Tetragonal Cu3Fe2Ni5 from first principles

Cu3Fe2Ni5 was modelled from Mn3Fe2Ni5 (P4/mmm; itself made from NiMn by substitution) by replacing Mn by Cu.

Structure relaxed by PBE in the program Quantum ESPRESSO.

Computing times, on virtual CPUs of a shared server
Method | k-points | One run
PBE (Quantum ESPRESSO) | 11×11×2 | 4.3 min on 16 CPUs
One run is the wall time to compute the 10-atom cell from scratch, at fixed geometry with those k-points, plus any analysis of its bands, orbitals and charges, which differs between methods.

A machine-learned potential finds that this structure, once disturbed, distorts and gains at least 29 meV per atom. The density of states is a broadened average over interpolated bands, and can be 20% or more from the value at the Fermi level itself. The spins were started parallel, and another order may lie lower.

The crystal is tetragonal (P4/mmm). Its primitive cell in extended XYZ format, in Å:
10
Lattice="-2.937 0 0 0 -2.937 0 0 0 13.3227" pbc="T T T"
Cu 0 0 9.319
Cu 0 0 4.004
Cu 0 0 6.661
Fe 0 0 11.96
Fe 0 0 1.363
Ni -1.469 -1.469 10.704
Ni -1.469 -1.469 0
Ni -1.469 -1.469 2.619
Ni -1.469 -1.469 5.324
Ni -1.469 -1.469 7.999

Property | PBE
Formation energy (eV/atom) | 0.045
Spin moment per atom (μB) | 0.80
Volume per atom (Å³) | 11.49
Density of states at E_F (states/eV per atom) | 1.03

It has no band gap in PBE, and the states at the Fermi level are mainly Ni d and Fe d. The machine-learned potential SevenNet-0 has no result, as it relaxes the crystal to another structure.

In PBE it is unstable against its elements.